Computed properties of NaTlFe2S4 (Cm)

This crystal was modelled from TlFeS2 (C2/m) by replacing 50% of the Tl by Na in an ordered pattern.

How was it computed?
Structure relaxed by r2SCAN in our DFT code. Relaxed separately: PBEsol (our DFT code) and the machine-learned potential PET-OMat-S.

Computing times, on virtual CPUs of a shared AMD EPYC server
Method | k-points | One run
r2SCAN (our DFT code) | 8×8×6 | 2.2 min on 1 CPU
PBEsol (our DFT code) | 8×8×6 | 72 s on 1 CPU
SCAN (VASP) | 8×8×6 | not given
MS0 (VASP) | 8×8×6 | not given
PET-OMat-S | n/a | under 1 s on 1 CPU
PBEsol+DMFT (w2dynamics) | 8×8×6 | not given
One run is the wall time to compute the 8-atom cell from scratch, at fixed geometry with those k-points, plus any analysis of its bands, orbitals and charges, which differs between methods. DMFT's k-points and times are for primitive cells, which can have fewer atoms, and one run covers its bands and all the iterations of its loop.

The properties listed below are for a state without spin. A further run found that under PBEsol a magnetic state lies lower, so the missing moment comes from the set-up and isn't that functional's prediction. Bulk NaTlFe2S4 was computed without spin, since parallel spins gain little or nothing in it. At its relaxed geometry under PBEsol, an antiparallel start keeps its moments and ends about 105 meV per magnetic atom lower, so the moment, gap and stability given are not the ground state's. The formation energy's elemental references include the S8 molecule. The density of states is a broadened average over interpolated bands, and can be 20% or more from the value at the Fermi level itself.

What does the calculation predict?
Property | r2SCAN | PBEsol | PET-OMat-S
Formation energy (eV/atom) | −0.469 | −0.541 | −0.527
Volume per atom (Å³) | 21.01 | 19.95 | 22.40
Density of states within 0.4 eV of E_F (states/eV per atom) | 0.76 | 0.70 | n/a

It has no band gap in r2SCAN, and the states at the Fermi level are mainly Fe d and S p. The hybrid HSE06 in our DFT code has no result, as its relaxation didn't settle in 14 steps. The hybrid HSE06 in the program VASP has no result, as it failed a test of convergence. Dynamical mean-field theory (PBEsol+DMFT in w2dynamics; U = 6.6 eV and J = 0.82 eV on Fe d; a static U of 3 eV on S p) describes the paramagnet at 600 K. Such results depend on U and J, and some true Mott insulators stay metals. The paramagnet is a metal whose quasiparticles are damped, so its mass enhancement is rough. It has a mass enhancement of 1.9 and unscreened d moments of up to 0.9 μB.

What is known of its stability?
At 0 K, r2SCAN finds no imaginary vibration at the zone centre, though PBEsol finds almost no stiffness against one strain.

Where are the atoms?
The crystal is monoclinic (Cm). Its primitive cell in POSCAR format:
NaTlFe2S4
1.0
5.931 -2.5323 -0.1217
5.931 2.5323 -0.1217
-3.261 0 5.6627
S Fe Na Tl
4 2 1 1
Direct
0.157 0.157 0.0691
0.8362 0.8362 0.916
0.4519 0.4519 0.7106
0.5492 0.5492 0.2981
0.7476 0.2479 0.0002
0.2479 0.7476 0.0002
0.1868 0.1868 0.6422
0.8234 0.8234 0.3636